Relaxed structures: GaAlN2

In GaAlN2, every Ga atom was replaced by B or In. Each began in the structure of GaAlN2, and the atoms and the lattice relaxed within its symmetry.

GaAlN2 (Pmc21), relaxed in PBEsol (VASP):
{"group": "Pmc2_1", "cell": {"a": 3.148, "b": 5.441, "c": 5.097}, "sites": [["Al", "2a", 0, 0.3339, 0.5021], ["Ga", "2b", 0.5, 0.1682, 0.0012], ["N", "2a", 0, 0.3399, 0.1298], ["N", "2b", 0.5, 0.1729, 0.6169]]}

BAlN2 (Pmc21), relaxed in PBEsol (VASP):
{"group": "Pmc2_1", "cell": {"a": 2.817, "b": 5.014, "c": 4.556}, "sites": [["Al", "2a", 0, 0.3217, 0.5075], ["B", "2b", 0.5, 0.1505, 0.9967], ["N", "2a", 0, 0.3092, 0.0932], ["N", "2b", 0.5, 0.1254, 0.6526]]}

InAlN2 (Pmc21), relaxed in PBEsol (VASP):
{"group": "Pmc2_1", "cell": {"a": 3.295, "b": 5.76, "c": 5.376}, "sites": [["Al", "2a", 0, 0.3387, 0.501], ["In", "2b", 0.5, 0.1761, 0.0017], ["N", "2a", 0, 0.365, 0.1505], ["N", "2b", 0.5, 0.1888, 0.5968]]}

InAlN2 (Pmc21), held on the lattice of GaAlN2, relaxed in PBEsol (VASP):
{"group": "Pmc2_1", "cell": {"a": 3.148, "b": 5.441, "c": 5.097}, "sites": [["Al", "2a", 0, 0.332, 0.5036], ["In", "2b", 0.5, 0.1828, 0.9991], ["N", "2a", 0, 0.3695, 0.154], ["N", "2b", 0.5, 0.1838, 0.5933]]}
